Relaxed structures: CdZn4S4Se

Films of CdZn4S4Se with (11-20) faces were cut to different thicknesses. Each has the bulk's composition, and bare surfaces. Indices refer to the conventional cell of the ordered crystal (R3m). The in-plane lattice was held at the bulk's, and all atoms relaxed.

CdZn4S4Se (R3m), relaxed in PBE (VASP):
{"group": "R3m", "cell": {"a": 3.936, "c": 49.008}, "sites": [["Cd", "3a", 0, 0, 0.9962], ["S", "3a", 0, 0, 0.0873], ["S", "3a", 0, 0, 0.2142], ["S", "3a", 0, 0, 0.484], ["S", "3a", 0, 0, 0.9443], ["Se", "3a", 0, 0, 0.6884], ["Zn", "3a", 0, 0, 0.1354], ["Zn", "3a", 0, 0, 0.2624], ["Zn", "3a", 0, 0, 0.5322], ["Zn", "3a", 0, 0, 0.7389]]}

The (11-20) surface of CdZn4S4Se (R3m), 3.9 Å film, relaxed in PBE (VASP):
20
Lattice="16.4933 0 0 -0.9391 6.7517 0 0 0 14.9678" pbc="T T F"
Se 14.617 5.4 6.025
S 2.026 3.549 6.415
S 8.892 0.259 6.493
S 5.44 1.91 6.45
S 11.813 2.699 6.462
Cd -0.381 3.555 7.104
Zn 12.548 4.766 7.095
Zn 6.736 0.207 7.235
Zn 3.289 1.818 7.216
Zn 9.686 2.282 7.173
Zn 6.266 3.583 7.733
Zn 2.819 5.194 7.752
Zn 9.216 5.658 7.795
Cd 0.089 0.179 7.864
Zn 13.018 1.39 7.873
S 8.422 3.634 8.475
S 4.971 5.286 8.518
S 11.343 6.075 8.506
S 2.495 0.173 8.553
Se 15.087 2.024 8.943

The (11-20) surface of CdZn4S4Se (R3m), 5.9 Å film, relaxed in PBE (VASP):
30
Lattice="16.4933 0 0 -0.9391 6.7517 0 0 0 16.9356" pbc="T T F"
Se 14.607 5.646 6.069
S 11.844 2.65 6.435
S 2.208 3.774 6.426
S 8.987 0.048 6.481
S 5.531 1.967 6.459
Cd -0.263 3.692 6.607
Zn 9.682 2.173 6.928
Zn 12.504 4.785 6.883
Zn 6.763 0.127 6.957
Zn 3.307 1.846 6.959
S 2.472 0.263 8.468
Zn 12.66 1.749 8.468
Se 15.126 2.174 8.468
Zn 6.126 3.087 8.468
S 8.492 3.478 8.468
Zn 2.687 4.892 8.468
S 5.057 5.26 8.468
Zn 8.924 5.84 8.468
S 11.343 6.096 8.468
Cd 15.383 6.584 8.468
Zn 6.763 0.127 9.978
Zn 3.307 1.846 9.976
Zn 9.682 2.173 10.007
Zn 12.504 4.785 10.053
Cd -0.263 3.692 10.329
S 8.987 0.048 10.455
S 5.531 1.967 10.477
S 11.844 2.65 10.5
S 2.208 3.774 10.51
Se 14.607 5.646 10.867

The (11-20) surface of CdZn4S4Se (R3m), 7.9 Å film, relaxed in PBE (VASP):
40
Lattice="16.4933 0 0 -0.9391 6.7517 0 0 0 18.9034" pbc="T T F"
Se 14.591 5.568 5.907
S 11.833 2.677 6.447
S 2.213 3.75 6.416
S 8.967 0.099 6.505
S 5.552 1.975 6.463
Cd -0.262 3.691 6.644
Zn 12.542 4.789 6.947
Zn 9.696 2.195 7.037
Zn 6.77 0.164 7.098
Zn 3.355 1.876 7.067
Cd 15.53 6.657 8.133
Zn 12.702 1.707 8.377
Zn 6.164 3.161 8.371
Zn 2.696 4.93 8.367
Zn 8.981 5.832 8.365
S 2.531 0.293 8.519
Se 15.152 2.151 8.471
S 8.518 3.501 8.531
S 5.055 5.283 8.545
S 11.36 6.092 8.491
S 8.988 0.125 10.372
S 5.524 1.907 10.359
S 11.83 2.716 10.413
S 2.061 3.669 10.385
Se 14.683 5.527 10.432
Zn 3.166 1.554 10.536
Zn 9.45 2.457 10.538
Zn 12.233 5.083 10.526
Zn 5.694 6.537 10.533
Cd 15.999 3.281 10.77
Zn 6.3 3.54 11.806
Zn 2.885 5.252 11.837
Zn 9.226 5.571 11.867
Zn 13.012 1.413 11.956
Cd 0.208 0.315 12.259
S 8.498 3.475 12.398
S 5.082 5.35 12.44
S 2.683 0.374 12.487
S 11.363 6.052 12.457
Se 15.061 2.192 12.996
